Relaxed structures: AlB2P3

A uniaxial stress strained AlB2P3 along [0001]. Positive strain is tensile. Indices refer to the conventional cell of the ordered crystal (P3m1). The atoms and the rest of the lattice relaxed, so that the only stress is the imposed one.

AlB2P3 (P3m1), relaxed in HSE06 (VASP):
{"group": "P3m1", "cell": {"a": 3.393, "c": 8.593}, "sites": [["Al", "1b", "1/3", "2/3", 0.3293], ["B", "1a", 0, 0, 0.9809], ["B", "1c", "2/3", "1/3", 0.6813], ["P", "1a", 0, 0, 0.7527], ["P", "1b", "1/3", "2/3", 0.0533], ["P", "1c", "2/3", "1/3", 0.4525]]}

AlB2P3 (P3m1), relaxed in PBEsol (Quantum ESPRESSO):
{"group": "P3m1", "cell": {"a": 3.387, "c": 8.602}, "sites": [["Al", "1b", "1/3", "2/3", 0.3284], ["B", "1a", 0, 0, 0.9808], ["B", "1c", "2/3", "1/3", 0.6818], ["P", "1a", 0, 0, 0.7527], ["P", "1b", "1/3", "2/3", 0.0527], ["P", "1c", "2/3", "1/3", 0.4536]]}

AlB2P3 (P3m1), relaxed in LDA (GPAW):
{"group": "P3m1", "cell": {"a": 3.365, "c": 8.558}, "sites": [["Al", "1b", "1/3", "2/3", 0.3282], ["B", "1a", 0, 0, 0.9807], ["B", "1c", "2/3", "1/3", 0.6819], ["P", "1a", 0, 0, 0.7528], ["P", "1b", "1/3", "2/3", 0.0524], ["P", "1c", "2/3", "1/3", 0.4539]]}

AlB2P3 (P3m1), relaxed in OFR2 (VASP):
{"group": "P3m1", "cell": {"a": 3.407, "c": 8.609}, "sites": [["Al", "1b", "1/3", "2/3", 0.3294], ["B", "1a", 0, 0, 0.9812], ["B", "1c", "2/3", "1/3", 0.681], ["P", "1a", 0, 0, 0.7527], ["P", "1b", "1/3", "2/3", 0.0543], ["P", "1c", "2/3", "1/3", 0.4515]]}

AlB2P3 (P3m1), relaxed in PBEsol+D3(BJ) (SIESTA):
{"group": "P3m1", "cell": {"a": 3.379, "c": 8.595}, "sites": [["Al", "1b", "1/3", "2/3", 0.3275], ["B", "1a", 0, 0, 0.9816], ["B", "1c", "2/3", "1/3", 0.682], ["P", "1a", 0, 0, 0.7527], ["P", "1b", "1/3", "2/3", 0.0531], ["P", "1c", "2/3", "1/3", 0.4532]]}

AlB2P3 (P3m1), -1.5% uniaxial strain along [0001], relaxed in HSE06 (VASP):
{"group": "P3m1", "cell": {"a": 3.402, "c": 8.465}, "sites": [["Al", "1b", "1/3", "2/3", 0.3293], ["B", "1a", 0, 0, 0.9819], ["B", "1c", "2/3", "1/3", 0.6818], ["P", "1a", 0, 0, 0.7524], ["P", "1b", "1/3", "2/3", 0.0531], ["P", "1c", "2/3", "1/3", 0.4515]]}

AlB2P3 (P3m1), -1.5% uniaxial strain along [0001], relaxed in PBEsol (Quantum ESPRESSO):
{"group": "P3m1", "cell": {"a": 3.396, "c": 8.473}, "sites": [["Al", "1b", "1/3", "2/3", 0.3285], ["B", "1a", 0, 0, 0.9819], ["B", "1c", "2/3", "1/3", 0.6823], ["P", "1a", 0, 0, 0.7524], ["P", "1b", "1/3", "2/3", 0.0524], ["P", "1c", "2/3", "1/3", 0.4525]]}

AlB2P3 (P3m1), -1.5% uniaxial strain along [0001], relaxed in r2SCAN (VASP):
{"group": "P3m1", "cell": {"a": 3.415, "c": 8.474}, "sites": [["Al", "1b", "1/3", "2/3", 0.3297], ["B", "1a", 0, 0, 0.982], ["B", "1c", "2/3", "1/3", 0.6812], ["P", "1a", 0, 0, 0.7524], ["P", "1b", "1/3", "2/3", 0.0539], ["P", "1c", "2/3", "1/3", 0.4507]]}

AlB2P3 (P3m1), -1.5% uniaxial strain along [0001], relaxed in LDA (GPAW):
{"group": "P3m1", "cell": {"a": 3.375, "c": 8.433}, "sites": [["Al", "1b", "1/3", "2/3", 0.3284], ["B", "1a", 0, 0, 0.9818], ["B", "1c", "2/3", "1/3", 0.6824], ["P", "1a", 0, 0, 0.7524], ["P", "1b", "1/3", "2/3", 0.0522], ["P", "1c", "2/3", "1/3", 0.4528]]}

AlB2P3 (P3m1), -1.5% uniaxial strain along [0001], relaxed in OFR2 (VASP):
{"group": "P3m1", "cell": {"a": 3.416, "c": 8.48}, "sites": [["Al", "1b", "1/3", "2/3", 0.3295], ["B", "1a", 0, 0, 0.9822], ["B", "1c", "2/3", "1/3", 0.6814], ["P", "1a", 0, 0, 0.7523], ["P", "1b", "1/3", "2/3", 0.0541], ["P", "1c", "2/3", "1/3", 0.4505]]}

AlB2P3 (P3m1), -1.5% uniaxial strain along [0001], relaxed in PBEsol+D3(BJ) (SIESTA):
{"group": "P3m1", "cell": {"a": 3.389, "c": 8.469}, "sites": [["Al", "1b", "1/3", "2/3", 0.3277], ["B", "1a", 0, 0, 0.9826], ["B", "1c", "2/3", "1/3", 0.6826], ["P", "1a", 0, 0, 0.7522], ["P", "1b", "1/3", "2/3", 0.0527], ["P", "1c", "2/3", "1/3", 0.4521]]}

AlB2P3 (P3m1), -0.75% uniaxial strain along [0001], relaxed in HSE06 (VASP):
{"group": "P3m1", "cell": {"a": 3.397, "c": 8.529}, "sites": [["Al", "1b", "1/3", "2/3", 0.3293], ["B", "1a", 0, 0, 0.9814], ["B", "1c", "2/3", "1/3", 0.6815], ["P", "1a", 0, 0, 0.7525], ["P", "1b", "1/3", "2/3", 0.0532], ["P", "1c", "2/3", "1/3", 0.452]]}

AlB2P3 (P3m1), -0.75% uniaxial strain along [0001], relaxed in PBEsol (Quantum ESPRESSO):
{"group": "P3m1", "cell": {"a": 3.391, "c": 8.538}, "sites": [["Al", "1b", "1/3", "2/3", 0.3284], ["B", "1a", 0, 0, 0.9813], ["B", "1c", "2/3", "1/3", 0.682], ["P", "1a", 0, 0, 0.7526], ["P", "1b", "1/3", "2/3", 0.0526], ["P", "1c", "2/3", "1/3", 0.4531]]}

AlB2P3 (P3m1), -0.75% uniaxial strain along [0001], relaxed in r2SCAN (VASP):
{"group": "P3m1", "cell": {"a": 3.41, "c": 8.539}, "sites": [["Al", "1b", "1/3", "2/3", 0.3297], ["B", "1a", 0, 0, 0.9815], ["B", "1c", "2/3", "1/3", 0.681], ["P", "1a", 0, 0, 0.7526], ["P", "1b", "1/3", "2/3", 0.054], ["P", "1c", "2/3", "1/3", 0.4512]]}

AlB2P3 (P3m1), -0.75% uniaxial strain along [0001], relaxed in LDA (GPAW):
{"group": "P3m1", "cell": {"a": 3.371, "c": 8.497}, "sites": [["Al", "1b", "1/3", "2/3", 0.3283], ["B", "1a", 0, 0, 0.9812], ["B", "1c", "2/3", "1/3", 0.6821], ["P", "1a", 0, 0, 0.7526], ["P", "1b", "1/3", "2/3", 0.0524], ["P", "1c", "2/3", "1/3", 0.4533]]}

AlB2P3 (P3m1), -0.75% uniaxial strain along [0001], relaxed in OFR2 (VASP):
{"group": "P3m1", "cell": {"a": 3.412, "c": 8.544}, "sites": [["Al", "1b", "1/3", "2/3", 0.3294], ["B", "1a", 0, 0, 0.9817], ["B", "1c", "2/3", "1/3", 0.6812], ["P", "1a", 0, 0, 0.7525], ["P", "1b", "1/3", "2/3", 0.0542], ["P", "1c", "2/3", "1/3", 0.451]]}

AlB2P3 (P3m1), -0.75% uniaxial strain along [0001], relaxed in PBEsol+D3(BJ) (SIESTA):
{"group": "P3m1", "cell": {"a": 3.385, "c": 8.534}, "sites": [["Al", "1b", "1/3", "2/3", 0.3276], ["B", "1a", 0, 0, 0.9821], ["B", "1c", "2/3", "1/3", 0.6823], ["P", "1a", 0, 0, 0.7524], ["P", "1b", "1/3", "2/3", 0.053], ["P", "1c", "2/3", "1/3", 0.4526]]}

AlB2P3 (P3m1), +0.75% uniaxial strain along [0001], relaxed in HSE06 (VASP):
{"group": "P3m1", "cell": {"a": 3.389, "c": 8.658}, "sites": [["Al", "1b", "1/3", "2/3", 0.3293], ["B", "1a", 0, 0, 0.9804], ["B", "1c", "2/3", "1/3", 0.6811], ["P", "1a", 0, 0, 0.7528], ["P", "1b", "1/3", "2/3", 0.0534], ["P", "1c", "2/3", "1/3", 0.453]]}

AlB2P3 (P3m1), +0.75% uniaxial strain along [0001], relaxed in PBEsol (Quantum ESPRESSO):
{"group": "P3m1", "cell": {"a": 3.379, "c": 8.667}, "sites": [["Al", "1b", "1/3", "2/3", 0.328], ["B", "1a", 0, 0, 0.9803], ["B", "1c", "2/3", "1/3", 0.6817], ["P", "1a", 0, 0, 0.753], ["P", "1b", "1/3", "2/3", 0.0526], ["P", "1c", "2/3", "1/3", 0.4544]]}

AlB2P3 (P3m1), +0.75% uniaxial strain along [0001], relaxed in r2SCAN (VASP):
{"group": "P3m1", "cell": {"a": 3.402, "c": 8.668}, "sites": [["Al", "1b", "1/3", "2/3", 0.3297], ["B", "1a", 0, 0, 0.9806], ["B", "1c", "2/3", "1/3", 0.6806], ["P", "1a", 0, 0, 0.7529], ["P", "1b", "1/3", "2/3", 0.0541], ["P", "1c", "2/3", "1/3", 0.4521]]}

AlB2P3 (P3m1), +0.75% uniaxial strain along [0001], relaxed in LDA (GPAW):
{"group": "P3m1", "cell": {"a": 3.351, "c": 8.625}, "sites": [["Al", "1b", "1/3", "2/3", 0.3271], ["B", "1a", 0, 0, 0.9802], ["B", "1c", "2/3", "1/3", 0.682], ["P", "1a", 0, 0, 0.7532], ["P", "1b", "1/3", "2/3", 0.0523], ["P", "1c", "2/3", "1/3", 0.4552]]}

AlB2P3 (P3m1), +0.75% uniaxial strain along [0001], relaxed in OFR2 (VASP):
{"group": "P3m1", "cell": {"a": 3.403, "c": 8.673}, "sites": [["Al", "1b", "1/3", "2/3", 0.3294], ["B", "1a", 0, 0, 0.9808], ["B", "1c", "2/3", "1/3", 0.6808], ["P", "1a", 0, 0, 0.7528], ["P", "1b", "1/3", "2/3", 0.0543], ["P", "1c", "2/3", "1/3", 0.452]]}

AlB2P3 (P3m1), +0.75% uniaxial strain along [0001], relaxed in PBEsol+D3(BJ) (SIESTA):
{"group": "P3m1", "cell": {"a": 3.365, "c": 8.663}, "sites": [["Al", "1b", "1/3", "2/3", 0.3263], ["B", "1a", 0, 0, 0.981], ["B", "1c", "2/3", "1/3", 0.6821], ["P", "1a", 0, 0, 0.7531], ["P", "1b", "1/3", "2/3", 0.053], ["P", "1c", "2/3", "1/3", 0.4545]]}

AlB2P3 (P3m1), +1.5% uniaxial strain along [0001], relaxed in HSE06 (VASP):
{"group": "P3m1", "cell": {"a": 3.385, "c": 8.722}, "sites": [["Al", "1b", "1/3", "2/3", 0.3294], ["B", "1a", 0, 0, 0.98], ["B", "1c", "2/3", "1/3", 0.6809], ["P", "1a", 0, 0, 0.7529], ["P", "1b", "1/3", "2/3", 0.0533], ["P", "1c", "2/3", "1/3", 0.4534]]}

AlB2P3 (P3m1), +1.5% uniaxial strain along [0001], relaxed in PBEsol (Quantum ESPRESSO):
{"group": "P3m1", "cell": {"a": 3.367, "c": 8.732}, "sites": [["Al", "1b", "1/3", "2/3", 0.3272], ["B", "1a", 0, 0, 0.9798], ["B", "1c", "2/3", "1/3", 0.6817], ["P", "1a", 0, 0, 0.7533], ["P", "1b", "1/3", "2/3", 0.0525], ["P", "1c", "2/3", "1/3", 0.4555]]}

AlB2P3 (P3m1), +1.5% uniaxial strain along [0001], relaxed in r2SCAN (VASP):
{"group": "P3m1", "cell": {"a": 3.398, "c": 8.732}, "sites": [["Al", "1b", "1/3", "2/3", 0.3298], ["B", "1a", 0, 0, 0.9801], ["B", "1c", "2/3", "1/3", 0.6805], ["P", "1a", 0, 0, 0.753], ["P", "1b", "1/3", "2/3", 0.0541], ["P", "1c", "2/3", "1/3", 0.4525]]}

AlB2P3 (P3m1), +1.5% uniaxial strain along [0001], relaxed in LDA (GPAW):
{"group": "P3m1", "cell": {"a": 3.346, "c": 8.69}, "sites": [["Al", "1b", "1/3", "2/3", 0.3271], ["B", "1a", 0, 0, 0.9797], ["B", "1c", "2/3", "1/3", 0.6818], ["P", "1a", 0, 0, 0.7533], ["P", "1b", "1/3", "2/3", 0.0523], ["P", "1c", "2/3", "1/3", 0.4557]]}

AlB2P3 (P3m1), +1.5% uniaxial strain along [0001], relaxed in OFR2 (VASP):
{"group": "P3m1", "cell": {"a": 3.399, "c": 8.738}, "sites": [["Al", "1b", "1/3", "2/3", 0.3293], ["B", "1a", 0, 0, 0.9803], ["B", "1c", "2/3", "1/3", 0.6806], ["P", "1a", 0, 0, 0.753], ["P", "1b", "1/3", "2/3", 0.0543], ["P", "1c", "2/3", "1/3", 0.4524]]}

AlB2P3 (P3m1), +1.5% uniaxial strain along [0001], relaxed in PBEsol+D3(BJ) (SIESTA):
{"group": "P3m1", "cell": {"a": 3.36, "c": 8.727}, "sites": [["Al", "1b", "1/3", "2/3", 0.3263], ["B", "1a", 0, 0, 0.9804], ["B", "1c", "2/3", "1/3", 0.6819], ["P", "1a", 0, 0, 0.7533], ["P", "1b", "1/3", "2/3", 0.0531], ["P", "1c", "2/3", "1/3", 0.455]]}

AlB2P3 (P3m1), +1.5% uniaxial strain along [0001], other dimensions held, relaxed in HSE06 (VASP):
{"group": "P3m1", "cell": {"a": 3.393, "c": 8.722}, "sites": [["Al", "1b", "1/3", "2/3", 0.3296], ["B", "1a", 0, 0, 0.98], ["B", "1c", "2/3", "1/3", 0.6809], ["P", "1a", 0, 0, 0.7529], ["P", "1b", "1/3", "2/3", 0.0534], ["P", "1c", "2/3", "1/3", 0.4532]]}

AlB2P3 (P3m1), +1.5% uniaxial strain along [0001], other dimensions held, relaxed in PBEsol (Quantum ESPRESSO):
{"group": "P3m1", "cell": {"a": 3.387, "c": 8.732}, "sites": [["Al", "1b", "1/3", "2/3", 0.3284], ["B", "1a", 0, 0, 0.9799], ["B", "1c", "2/3", "1/3", 0.6814], ["P", "1a", 0, 0, 0.753], ["P", "1b", "1/3", "2/3", 0.0527], ["P", "1c", "2/3", "1/3", 0.4546]]}

AlB2P3 (P3m1), +1.5% uniaxial strain along [0001], other dimensions held, relaxed in r2SCAN (VASP):
{"group": "P3m1", "cell": {"a": 3.406, "c": 8.732}, "sites": [["Al", "1b", "1/3", "2/3", 0.3299], ["B", "1a", 0, 0, 0.9802], ["B", "1c", "2/3", "1/3", 0.6804], ["P", "1a", 0, 0, 0.7529], ["P", "1b", "1/3", "2/3", 0.0541], ["P", "1c", "2/3", "1/3", 0.4524]]}

AlB2P3 (P3m1), +1.5% uniaxial strain along [0001], other dimensions held, relaxed in LDA (GPAW):
{"group": "P3m1", "cell": {"a": 3.364, "c": 8.69}, "sites": [["Al", "1b", "1/3", "2/3", 0.3276], ["B", "1a", 0, 0, 0.9798], ["B", "1c", "2/3", "1/3", 0.6817], ["P", "1a", 0, 0, 0.7532], ["P", "1b", "1/3", "2/3", 0.0523], ["P", "1c", "2/3", "1/3", 0.4553]]}

AlB2P3 (P3m1), +1.5% uniaxial strain along [0001], other dimensions held, relaxed in OFR2 (VASP):
{"group": "P3m1", "cell": {"a": 3.407, "c": 8.738}, "sites": [["Al", "1b", "1/3", "2/3", 0.3296], ["B", "1a", 0, 0, 0.9804], ["B", "1c", "2/3", "1/3", 0.6806], ["P", "1a", 0, 0, 0.7529], ["P", "1b", "1/3", "2/3", 0.0543], ["P", "1c", "2/3", "1/3", 0.4522]]}

AlB2P3 (P3m1), +1.5% uniaxial strain along [0001], other dimensions held, relaxed in PBEsol+D3(BJ) (SIESTA):
{"group": "P3m1", "cell": {"a": 3.378, "c": 8.727}, "sites": [["Al", "1b", "1/3", "2/3", 0.3267], ["B", "1a", 0, 0, 0.9806], ["B", "1c", "2/3", "1/3", 0.6818], ["P", "1a", 0, 0, 0.7531], ["P", "1b", "1/3", "2/3", 0.0531], ["P", "1c", "2/3", "1/3", 0.4546]]}
